Crystal record: Sr4IrCrO8 (Cmmm)

The starting structure is that of Sr4RuMnO8 (Cmmm), with Mn replaced by Cr, and Ru replaced by Ir.

Method
VASP relaxed the atoms and the lattice in PBE+U, with PBE PAW potentials (O, Cr_pv, Sr_sv, Ir), a 520 eV cutoff, Gaussian smearing of 0.05 eV, U = 3.7 eV on Cr d and 5×5×4 k-points along the computed cell's own vectors. r2SCAN was run once at that geometry, with no U, from the same starting spins. Its potential for Cr has the 3p shell in the core. The spins are collinear and spin–orbit coupling is left out, so no moment has an orbital part. An atom's moment is the part within a sphere round it, so the atoms' moments needn't add up to the cell's. In a test, such moments on V to Ni lay typically 0.2 to 0.4 μB from measured ordered moments. In a test, a search of spin orders like the one below ended with antiparallel spins for three in four known antiferromagnets, and with parallel ones for seven in eight ferromagnets.

Computing times, on virtual CPUs of a shared server
Method | k-points | Work | Runs | Total CPU time
PBE+U (VASP) | 5×5×4 | 1 cell of 14 atoms, relaxed | 6 | 3 h
r2SCAN (VASP) | 5×5×4 | 1 cell of 14 atoms, fixed geometry | 1 | 26 min
A total includes any relaxation, mostly from another method's geometry, and further runs for band edges, spin states, other properties or references, whose cells and meshes can differ.

In a metal, r2SCAN tends to overstate moments. The PBE+U formation energy is against the pure elements, each relaxed by the same method but with no U on Cr. It includes the fitted corrections of Wang et al. (2021) that the Materials Project uses: −0.687 eV for each O and −1.999 eV for each Cr. In a test on known compounds, such values lay typically 0.05 eV per atom from measured enthalpies, and over 0.18 in one case of ten. It doesn't show whether the crystal is stable against other compounds.

Structure
The crystal is orthorhombic (Cmmm). Its 14-atom cell in JSON:
{"lattice_angstrom": [[2.7717, -6.3797, 0.0], [2.7717, 6.3797, 0.0], [0.0, 0.0, 5.5418]], "species": ["O", "O", "O", "O", "O", "O", "O", "O", "Cr", "Sr", "Sr", "Sr", "Sr", "Ir"], "fractional": [[0.7501, 0.7501, 0.7513], [0.2499, 0.2499, 0.2487], [0.2499, 0.2499, 0.7513], [0.7501, 0.7501, 0.2487], [0.8392, 0.1608, 0.0], [0.3392, 0.6608, 0.5], [0.6608, 0.3392, 0.5], [0.1608, 0.8392, 0.0], [0.5, 0.5, 0.5], [0.6454, 0.3546, 0.0], [0.1477, 0.8523, 0.5], [0.8523, 0.1477, 0.5], [0.3546, 0.6454, 0.0], [0.0, 0.0, 0.0]]}

Spin moments in μB, in the same order of atoms:
PBE+U: −0.12 −0.12 −0.12 −0.12 −0.05 −0.03 −0.03 −0.05 2.76 0.00 0.00 0.00 0.00 −1.01
r2SCAN: −0.12 −0.12 −0.12 −0.12 −0.03 0.00 0.00 −0.03 2.54 0.00 0.00 0.00 0.00 −0.97

Results
Net spin moment of the 14-atom cell: PBE+U gives 1.00 μB, r2SCAN gives 1.00 μB
Formation energy: PBE+U gives −2.606 eV/atom
Volume: PBE+U gives 14.00 Å³ per atom

In PBE+U the state given has antiparallel spins that don't cancel, and no gap or one of under 0.1 eV. Its spins started with sizes of 4 μB on Cr and 1 μB on Ir. The crystal was first relaxed from a start with parallel spins, and two other patterns of signs were then tried at that geometry. The first state is the one given. The nearest other had antiparallel spins that cancel, and lay within 1 meV per atom of Cr or Ir of it, above or below. So small a difference leaves the true order open. The relaxation kept the symmetry of the atoms and their starting spins. Any distortions of under 0.02 Å were then averaged out.